Cubic Rb2KIrBr6 from first principles

Rb2KIrBr6 was modelled from Cs2KIrBr6 (Fm-3m) by replacing Cs by Rb.

Method
The geometry is from HSE06 (our DFT code, 420 eV cutoff) under symmetry constraints. Values from r2SCAN (our DFT code), the machine-learned potential PET-OMAD-S and MS-PBEl (VASP) follow a separate relaxation.

Computing times, on virtual CPUs of a shared AMD EPYC server
Method | k-points | One run
HSE06 (our DFT code) | 4×4×4 | 71 s on 2 CPUs
r2SCAN (our DFT code) | 4×4×4 | 30 s on 1 CPU
MS-PBEl (VASP) | 4×4×4 | not given
PBE0-1/3 (VASP) | 2×2×2 | not given
PET-OMAD-S | n/a | 1.1 s on 1 CPU
One run is the wall time to compute the 10-atom cell from scratch, at fixed geometry with those k-points, plus any analysis of its bands, orbitals and charges, which differs between methods. Semilocal runs correct the energies, forces and stresses of PBE0-1/3 (VASP) for a coarse k-mesh, and a single run's time leaves them out.

A machine-learned potential finds that this structure, once disturbed, distorts and gains at least 27 meV per atom. Spin-orbit coupling is left out of the properties listed below, though the crystal holds Ir. The formation energy's elemental references include the Br2 molecule. MS-PBEl is a meta-GGA “made simple”, meant for molecules on metals. MS-PBEl typically makes a semiconductor's gap 0.7 eV too narrow.

Structure
data_Rb2KIrBr6
_symmetry_space_group_name_H-M 'Fm-3m'
_symmetry_Int_Tables_number 225
_cell_length_a 11.188
_cell_length_b 11.188
_cell_length_c 11.188
_cell_angle_alpha 90
_cell_angle_beta 90
_cell_angle_gamma 90
loop_
_atom_site_label
_atom_site_fract_x
_atom_site_fract_y
_atom_site_fract_z
K1 0 0 0
Br1 0 0 0.2778
Rb1 0.25 0.25 0.25
Ir1 0 0 0.5

K has 6 Br at 3.11 Å; Ir has 6 Br at 2.49 Å.

Properties
Property | HSE06 | r2SCAN | PET-OMAD-S | MS-PBEl
Band gap (eV) | 3.05 | 1.99 | n/a | 1.88
Formation energy (eV/atom) | −1.344 | −1.439 | −1.237 | −1.161
Volume per atom (Å³) | 35.01 | 34.31 | 33.40 | 36.84
Harmonic-mean electron mass (m_e) | n/a | 0.643 | n/a | 0.692
Harmonic-mean hole mass (m_e) | n/a | 2.42 | n/a | 2.90

In HSE06 the gap is direct. PBE0-1/3 typically makes a semiconductor's gap 1.1 eV too wide. The hybrid PBE0-1/3 in the program VASP disagrees on the band gap, giving 4.58 eV.

Stability
At 0 K, HSE06 finds it unstable, with imaginary vibration at the zone centre (down to 32i cm⁻¹).